Pb2ScTaS6 (Pmma)

This crystal was modelled from Pb2BiTaS6 (C2/m; itself made from Ba2BiSbO6 by substitution) by replacing Bi by Sc, then rearranging the Ta and Sc atoms into a pattern of space group Pmma.

Quantum ESPRESSO relaxed the cell in PBE, with GBRV 1.5 ultrasoft PBE pseudopotentials, cutoffs of 50 Ry for the orbitals and 400 Ry for the density, and Gaussian smearing of 0.02 eV. That geometry also served for the hybrid HSEsol (VASP). A copy was also relaxed with the machine-learned potential PET-OMAD-S.

Computing times, on virtual CPUs of a shared server
Method | k-points | One run
PBE (Quantum ESPRESSO) | 3×3×2 | 4.5 min on 8 CPUs
HSEsol (VASP) | 2×2×1 | not given
PET-OMAD-S | n/a | under 1 s on 1 CPU
One run is the wall time to compute the 20-atom cell from scratch, at fixed geometry with those k-points, plus any analysis of its bands, orbitals and charges, which differs between methods.

A machine-learned potential finds that this structure, once disturbed, distorts and gains at least 39 meV per atom. Spin-orbit coupling is left out of the properties listed below, though the crystal holds Pb. The formation energy's elemental references include the S8 molecule.

Property | PBE | HSEsol | PET-OMAD-S
Band gap (eV) | 0.51 | 0.99 | n/a
Formation energy (eV/atom) | −0.944 | n/a | −0.970
Volume per atom (Å³) | 23.10 | n/a | 22.15

In PBE the gap is indirect; the valence edge is mainly S p; the conduction edge is mainly Ta d.

At 0 K, PET-OMAD-S finds it unstable, with imaginary vibration at the zone centre (down to 87i cm⁻¹). In PBE another ordering, of space group C2/m, lies 13 meV/atom lower.

Orthorhombic, Pmma (No. 51), with a = 9.535 Å, b = 6.952 Å, c = 6.970 Å
S 8l (0.058, 0.243, 0.739), 2e (1/4, 0, 0.392), 2f (1/4, 1/2, 0.104)
Ta 2c (0, 0, 1/2)
Sc 2b (0, 1/2, 0)
Pb 2e (3/4, 0, 0.044), 2f (1/4, 1/2, 0.523)

Sc has 6 S at 2.49 to 2.61 Å; Ta has 6 S at 2.44 to 2.50 Å; Pb has 5 S at 2.92 to 3.04 Å.